Monoclinic Pd7Al3 from first principles

The starting structure is a calculated one, made by putting other elements into a structure from the Materials Project or the Crystallography Open Database and relaxing it with the learned potential PET-OMat.

r2SCAN: meta-GGA DFT (our DFT code), gave the structure
HSE06: hybrid DFT (our DFT code), relaxed for itself
PBEsol: plane-wave DFT (our DFT code), relaxed for itself
SevenNet-l3i5: machine-learned potential, relaxed for itself

Computing times, on virtual CPUs of a shared AMD EPYC server
Method | k-points | One run
r2SCAN (our DFT code) | 8×8×6 | 91 s on 1 CPU
r2SCAN (VASP) | 8×8×6 | not given
PBEsol (our DFT code) | 8×8×6 | 73 s on 1 CPU
r2SCAN+SOC (our DFT code) | 8×8×6 | 76 s on 4 CPUs
HSE06 (our DFT code) | 8×8×6 | 65 s on 8 CPUs
SevenNet-l3i5 | n/a | under 1 s on 1 CPU
One run is the wall time to compute the 10-atom cell from scratch, at fixed geometry with those k-points, plus any analysis of its bands, orbitals and charges, which differs between methods.

HSE06 tends to make a metal's bands too wide and its moments too large, so a GGA is often nearer to measurement. The density of states is a broadened average over interpolated bands, and can be 20% or more from the value at the Fermi level itself. The k-mesh alone can make changes of about 3% in the density of states, so its trend here is hardly resolved.

{"space_group": "C2/m (No. 12)", "abc_angstrom": [13.594, 4.054, 5.415], "angles": [90, 104.8, 90], "sites": [["Al", "2c", 0, 0, 0.5], ["Al", "4i", 0.1922, 0, 0.1568], ["Pd", "2a", 0, 0, 0], ["Pd", "4i", 0.2072, 0, 0.6396], ["Pd", "4i", 0.3757, 0, 0.1167], ["Pd", "4i", 0.583, 0, 0.3564]]}

At 0 K, PBEsol finds no imaginary vibration at the zone centre.

Property | r2SCAN | HSE06 | PBEsol | SevenNet-l3i5
Formation energy (eV/atom) | −0.766 | −0.938 | −0.772 | −0.755
Volume per atom (Å³) | 14.43 | 14.43 | 14.20 | 14.91
Bulk modulus (GPa) | n/a | n/a | 183 | 155
Density of states at E_F (states/eV per atom) | 0.29 | 0.23 | 0.30 | n/a
Shear modulus (GPa) | n/a | n/a | 64 | 45
Debye temperature from elasticity (K) | n/a | n/a | 356 | 302
Highest phonon at Γ (cm⁻¹) | n/a | n/a | 317 | 305

It has no band gap in r2SCAN. It has none in HSE06 either.